Relaxed structures: Ca4ZnSn2

One point defect at a time was put into Ca4ZnSn2: Ca vacancy (5-fold site); Sn-on-Zn antisite; H interstitial. The perfect cell has 28 atoms. Its lattice was held, and the atoms relaxed.

Ca4ZnSn2 (R-3m), relaxed in r2SCAN+rVV10:
{"group": "R-3m", "cell": {"a": 5.306, "c": 25.961}, "sites": [["Ca", "6c", 0, 0, 0.1239], ["Ca", "6c", 0, 0, 0.3741], ["Sn", "6c", 0, 0, 0.249], ["Zn", "3a", 0, 0, 0]]}

A neutral Ca vacancy (5-fold site) in Ca4ZnSn2 (R-3m), 28-atom cell, relaxed in r2SCAN:
{"group": "R3m", "cell": {"a": 10.666, "c": 26.091}, "sites": [["Ca", "3a", 0, 0, 0.1283], ["Ca", "3a", 0, 0, 0.3807], ["Ca", "3a", 0, 0, 0.6321], ["Ca", "9b", 0.002, 0.501, 0.3787], ["Ca", "9b", 0.0107, 0.5053, 0.6279], ["Ca", "9b", 0.1674, 0.3349, 0.2136], ["Ca", "9b", 0.1703, 0.3406, 0.4641], ["Sn", "3a", 0, 0, 0.2548], ["Sn", "3a", 0, 0, 0.7608], ["Sn", "9b", 0.0006, 0.5003, 0.7546], ["Sn", "9b", 0.1715, 0.3431, 0.5859], ["Zn", "3a", 0, 0, 0.8774], ["Zn", "9b", 0.0064, 0.5032, 0.0051]]}

A neutral Ca vacancy (5-fold site) in Ca4ZnSn2 (R-3m), 28-atom cell, relaxed in PBEsol:
{"group": "R3m", "cell": {"a": 10.546, "c": 25.763}, "sites": [["Ca", "3a", 0, 0, 0.1283], ["Ca", "3a", 0, 0, 0.3813], ["Ca", "3a", 0, 0, 0.6313], ["Ca", "9b", 0.0012, 0.5006, 0.3788], ["Ca", "9b", 0.0106, 0.5053, 0.6277], ["Ca", "9b", 0.1674, 0.3349, 0.2133], ["Ca", "9b", 0.1705, 0.3411, 0.4643], ["Sn", "3a", 0, 0, 0.2556], ["Sn", "3a", 0, 0, 0.7597], ["Sn", "9b", 0.1668, 0.3336, 0.0874], ["Sn", "9b", 0.1712, 0.3423, 0.5862], ["Zn", "3a", 0, 0, 0.879], ["Zn", "9b", 0.0068, 0.5034, 0.0052]]}

A neutral Ca vacancy (5-fold site) in Ca4ZnSn2 (R-3m), 28-atom cell, relaxed in r2SCAN+rVV10:
{"group": "R3m", "cell": {"a": 10.612, "c": 25.961}, "sites": [["Ca", "3a", 0, 0, 0.1284], ["Ca", "3a", 0, 0, 0.3809], ["Ca", "3a", 0, 0, 0.632], ["Ca", "9b", 0.0019, 0.501, 0.3788], ["Ca", "9b", 0.0107, 0.5054, 0.6279], ["Ca", "9b", 0.1674, 0.3349, 0.2135], ["Ca", "9b", 0.1703, 0.3406, 0.4642], ["Sn", "3a", 0, 0, 0.2551], ["Sn", "3a", 0, 0, 0.7608], ["Sn", "9b", 0.0004, 0.5002, 0.7545], ["Sn", "9b", 0.1716, 0.3433, 0.5859], ["Zn", "3a", 0, 0, 0.8776], ["Zn", "9b", 0.0068, 0.5034, 0.0051]]}

A neutral Sn-on-Zn antisite in Ca4ZnSn2 (R-3m), 28-atom cell, relaxed in r2SCAN:
{"group": "R-3m", "cell": {"a": 10.666, "c": 26.091}, "sites": [["Ca", "6c", 0, 0, 0.1249], ["Ca", "6c", 0, 0, 0.3745], ["Ca", "18h", 0.0018, 0.5009, 0.1241], ["Ca", "18h", 0.0039, 0.502, 0.3749], ["Sn", "3a", 0, 0, 0], ["Sn", "6c", 0, 0, 0.2485], ["Sn", "18h", 0.0012, 0.5006, 0.2488], ["Zn", "9e", 0, 0.5, 0]]}

A neutral Sn-on-Zn antisite in Ca4ZnSn2 (R-3m), 28-atom cell, relaxed in PBEsol:
{"group": "R-3m", "cell": {"a": 10.546, "c": 25.763}, "sites": [["Ca", "6c", 0, 0, 0.1259], ["Ca", "6c", 0, 0, 0.375], ["Ca", "18h", 0.0021, 0.5011, 0.1244], ["Ca", "18h", 0.0051, 0.5025, 0.3755], ["Sn", "3a", 0, 0, 0], ["Sn", "6c", 0, 0, 0.2492], ["Sn", "18h", 0.0003, 0.5001, 0.7502], ["Zn", "9e", 0, 0.5, 0]]}

A neutral Sn-on-Zn antisite in Ca4ZnSn2 (R-3m), 28-atom cell, relaxed in r2SCAN+rVV10:
{"group": "R-3m", "cell": {"a": 10.612, "c": 25.961}, "sites": [["Ca", "6c", 0, 0, 0.1252], ["Ca", "6c", 0, 0, 0.3747], ["Ca", "18h", 0.0018, 0.5009, 0.1242], ["Ca", "18h", 0.0043, 0.5021, 0.3751], ["Sn", "3a", 0, 0, 0], ["Sn", "6c", 0, 0, 0.2487], ["Sn", "18h", 0.0009, 0.5004, 0.249], ["Zn", "9e", 0, 0.5, 0]]}

A neutral H interstitial in Ca4ZnSn2 (R-3m), 28-atom cell, relaxed in r2SCAN:
29
Lattice="5.3332 3.0791 -8.6968 5.3332 -3.0791 8.6968 0 -6.1583 -8.6968" pbc="T T T"
Ca 5.38 -3.076 -14.08
Sn 5.369 -3.111 -10.808
Ca 5.3 0.019 -9.831
Ca 2.712 -4.645 -9.687
Ca 8.07 -4.554 -9.667
Zn 0.06 -6.169 -8.623
Zn 2.706 -1.586 -8.623
Zn 7.918 -1.492 -8.521
Ca 5.347 -3.136 -7.542
Sn 5.435 -0.059 -6.465
Sn 8.027 -4.651 -6.424
Sn 2.672 -4.622 -6.372
Ca 5.375 -6.182 -5.388
Ca 2.687 -1.581 -5.383
Ca 8.149 -1.625 -5.236
H 9.746 -2.547 -3.487
Ca 8.133 -4.502 -3.163
Ca 5.312 0.012 -3.221
Ca 2.705 -4.641 -3.127
Sn 5.427 -6.213 -2.152
Sn 2.713 -1.554 -2.111
Sn 7.779 -1.412 -1.927
Ca 5.312 -3.172 -0.971
Zn 5.5 -0.096 -0.046
Ca 5.362 -6.175 1.154
Ca 8.07 -1.58 1.212
Ca 2.723 -1.523 1.155
Sn 5.375 -3.087 2.273
Ca 5.299 -3.253 5.534

A neutral H interstitial in Ca4ZnSn2 (R-3m), 28-atom cell, relaxed in PBEsol:
29
Lattice="5.2732 3.0445 -8.5878 5.2732 -3.0445 8.5878 0 -6.0889 -8.5878" pbc="T T T"
Ca 5.319 -3.044 -13.893
Sn 5.312 -3.075 -10.656
Ca 5.251 0.013 -9.69
Ca 2.681 -4.592 -9.577
Ca 7.978 -4.517 -9.562
Zn 0.059 -6.097 -8.508
Zn 2.673 -1.569 -8.508
Zn 7.848 -1.487 -8.441
Ca 5.294 -3.09 -7.439
Sn 7.938 -4.601 -6.361
Sn 5.365 -0.053 -6.394
Sn 2.65 -4.575 -6.322
Ca 5.316 -6.114 -5.307
Ca 2.659 -1.562 -5.305
Ca 8.036 -1.595 -5.195
H 9.567 -2.479 -3.392
Ca 5.264 0.006 -3.179
Ca 2.675 -4.589 -3.104
Ca 8.028 -4.475 -3.129
Sn 5.362 -6.14 -2.107
Sn 2.682 -1.54 -2.068
Sn 7.735 -1.421 -1.924
Ca 5.264 -3.129 -0.974
Zn 5.426 -0.089 -0.025
Ca 5.301 -6.105 1.148
Ca 2.687 -1.518 1.149
Ca 7.98 -1.563 1.198
Sn 5.317 -3.052 2.227
Ca 5.253 -3.192 5.459

A neutral H interstitial in Ca4ZnSn2 (R-3m), 28-atom cell, relaxed in r2SCAN+rVV10:
29
Lattice="5.3059 3.0634 -8.6535 5.3059 -3.0634 8.6535 0 -6.1268 -8.6535" pbc="T T T"
Ca 5.351 -3.06 -14.004
Sn 5.341 -3.096 -10.748
Ca 5.271 0.02 -9.786
Ca 2.7 -4.622 -9.639
Ca 8.029 -4.53 -9.624
Zn 0.058 -6.136 -8.579
Zn 2.69 -1.577 -8.579
Zn 7.872 -1.481 -8.478
Ca 5.318 -3.123 -7.5
Sn 7.985 -4.628 -6.396
Sn 5.41 -0.06 -6.438
Sn 2.655 -4.596 -6.342
Ca 5.346 -6.15 -5.357
Ca 2.673 -1.572 -5.351
Ca 8.105 -1.616 -5.208
H 9.709 -2.542 -3.484
Ca 8.089 -4.481 -3.15
Ca 5.287 0.011 -3.208
Ca 2.691 -4.617 -3.115
Sn 5.402 -6.182 -2.138
Sn 2.699 -1.546 -2.095
Sn 7.744 -1.407 -1.916
Ca 5.285 -3.156 -0.97
Zn 5.472 -0.096 -0.04
Ca 5.331 -6.141 1.153
Ca 8.031 -1.573 1.21
Ca 2.71 -1.512 1.154
Sn 5.348 -3.069 2.257
Ca 5.272 -3.233 5.503
